Relaxed structures: GaBO3

Biaxial strain was applied to GaBO3 in the (10-10) plane. Positive strain is tensile. The atoms and the rest of the lattice relaxed, so that the only stress is the imposed one.

GaBO3 (R-3c), +1% biaxial strain in the (10-10) plane, relaxed in r2SCAN:
{"group": "C2/c", "cell": {"a": 7.872, "b": 4.618, "c": 5.459, "beta": 118.88}, "sites": [["B", "4e", 0, 0.2489, 0.75], ["Ga", "4d", 0.25, 0.25, 0.5], ["O", "4e", 0, 0.0501, 0.25], ["O", "8f", 0.1508, 0.3994, 0.7494]]}

GaBO3 (R-3c), +1% biaxial strain in the (10-10) plane, relaxed in PBEsol:
{"group": "C2/c", "cell": {"a": 7.891, "b": 4.631, "c": 5.456, "beta": 118.99}, "sites": [["B", "4e", 0, 0.249, 0.75], ["Ga", "4d", 0.25, 0.25, 0.5], ["O", "4e", 0, 0.05, 0.25], ["O", "8f", 0.1509, 0.3996, 0.7493]]}

GaBO3 (R-3c), +2% biaxial strain in the (10-10) plane, relaxed in r2SCAN:
{"group": "C2/c", "cell": {"a": 7.827, "b": 4.664, "c": 5.498, "beta": 118.61}, "sites": [["B", "4e", 0, 0.2475, 0.75], ["Ga", "4d", 0.25, 0.25, 0.5], ["O", "4e", 0, 0.0495, 0.25], ["O", "8f", 0.151, 0.3979, 0.7484]]}

GaBO3 (R-3c), +2% biaxial strain in the (10-10) plane, relaxed in PBEsol:
{"group": "C2/c", "cell": {"a": 7.846, "b": 4.676, "c": 5.496, "beta": 118.72}, "sites": [["B", "4e", 0, 0.2476, 0.75], ["Ga", "4d", 0.25, 0.25, 0.5], ["O", "4e", 0, 0.0493, 0.25], ["O", "8f", 0.151, 0.3982, 0.7484]]}

GaBO3 (R-3c), +3% biaxial strain in the (10-10) plane, relaxed in r2SCAN:
{"group": "C2/c", "cell": {"a": 7.783, "b": 4.709, "c": 5.537, "beta": 118.31}, "sites": [["B", "4e", 0, 0.2457, 0.75], ["Ga", "4d", 0.25, 0.25, 0.5], ["O", "4e", 0, 0.0492, 0.25], ["O", "8f", 0.151, 0.3958, 0.7471]]}

GaBO3 (R-3c), +3% biaxial strain in the (10-10) plane, relaxed in PBEsol:
{"group": "C2/c", "cell": {"a": 7.801, "b": 4.722, "c": 5.535, "beta": 118.43}, "sites": [["B", "4e", 0, 0.2459, 0.75], ["Ga", "4d", 0.25, 0.25, 0.5], ["O", "4e", 0, 0.049, 0.25], ["O", "8f", 0.1511, 0.3962, 0.7472]]}

GaBO3 (R-3c), +3% biaxial strain in the (10-10) plane, other dimensions held, relaxed in r2SCAN:
{"group": "C2/c", "cell": {"a": 7.919, "b": 4.709, "c": 5.544, "beta": 118.44}, "sites": [["B", "4e", 0, 0.2466, 0.75], ["Ga", "4d", 0.25, 0.25, 0.5], ["O", "4e", 0, 0.0487, 0.25], ["O", "8f", 0.1498, 0.3959, 0.7477]]}

GaBO3 (R-3c), +3% biaxial strain in the (10-10) plane, other dimensions held, relaxed in PBEsol:
{"group": "C2/c", "cell": {"a": 7.941, "b": 4.722, "c": 5.54, "beta": 118.54}, "sites": [["B", "4e", 0, 0.2467, 0.75], ["Ga", "4d", 0.25, 0.25, 0.5], ["O", "4e", 0, 0.0486, 0.25], ["O", "8f", 0.1499, 0.3962, 0.7478]]}
